YRu2GeAs (I4mm)

This crystal was derived from YRu2GeP (I4mm) by replacing P by As.

We optimised the atoms and lattice with plane-wave r2SCAN in our DFT code, keeping the symmetry. For comparison we relaxed it with the hybrid HSE06 (our DFT code) and PBEsol (our DFT code).

Computing times, on virtual CPUs of a shared Intel Xeon server
Method | k-points | One run
r2SCAN (our DFT code) | 9×9×9 | 67 s on 1 CPU
r2SCAN (GPAW) | 9×9×9 | not given
PBEsol (our DFT code) | 9×9×9 | 51 s on 1 CPU
r2SCAN+SOC (our DFT code) | 9×9×9 | 1.9 min on 1 CPU
HSE03 (our DFT code) | 7×7×7 | 48 s on 4 CPUs
HSE06 (our DFT code) | 7×7×7 | 49 s on 4 CPUs
RPA@r2SCAN (VASP) | n/a | not given
PBEsol+DMFT (w2dynamics) | 12×12×12 | not given
One run is the wall time to compute the 5-atom cell from scratch, at fixed geometry with those k-points, plus any analysis of its bands, orbitals and charges, which differs between methods. The RPA's time for a cell covers about twenty starts of its program, on the primitive cell and several k-meshes, which count as one run. DMFT's k-points and times are for primitive cells, which can have fewer atoms, and one run covers its bands and all the iterations of its loop.

HSE06 tends to make a metal's bands too wide and its moments too large, so a GGA is often nearer to measurement. The density of states is a broadened average over interpolated bands, and can be 20% or more from the value at the Fermi level itself.

The crystal is tetragonal (I4mm). Its primitive cell in JSON:
{"lattice_angstrom": [[-4.2026, 0.0, 0.0], [0.0, 4.2026, 0.0], [2.1013, -2.1013, -4.9536]], "species": ["As", "Ge", "Y", "Ru", "Ru"], "fractional": [[0.3714, 0.3714, 0.7427], [0.6299, 0.6299, 0.2598], [0.0007, 0.0007, 0.0015], [0.7521, 0.2521, 0.5042], [0.2521, 0.7521, 0.5042]]}

Property | Method and value
Formation energy (eV/atom) | r2SCAN gives −0.801, HSE06 gives −0.923, PBEsol gives −0.742
Volume per atom (Å³) | r2SCAN gives 17.50, HSE06 gives 17.30, PBEsol gives 17.18
Bulk modulus (GPa) | HSE06 gives 157, PBEsol gives 156
Density of states at E_F (states/eV per atom) | r2SCAN gives 0.34, HSE06 gives 0.28, PBEsol gives 0.36
Shear modulus (GPa) | HSE06 gives 87, PBEsol gives 77
Debye temperature from elasticity (K) | HSE06 gives 411, PBEsol gives 388

It has no band gap in r2SCAN. It has none in HSE03 or HSE06 either. Dynamical mean-field theory (PBEsol+DMFT in w2dynamics; U = 4.7 eV and J = 0.62 eV on Ru d; a static U of 2 eV on As p) describes the paramagnet at 600 K. Such results depend on U and J, and some true Mott insulators stay metals. The paramagnet is a Fermi liquid. It has a mass enhancement of 1.1 and no large unscreened d moment.

At 0 K, r2SCAN finds no imaginary vibration at the zone centre. The RPA's numerical error is about 5 meV per atom in a crystal with a clear gap and 15 in one without, or at times three times that, so it doesn't resolve smaller differences. In RPA@r2SCAN (VASP), at the r2SCAN geometry, this crystal's formation energy from the elements is −0.755 eV/atom.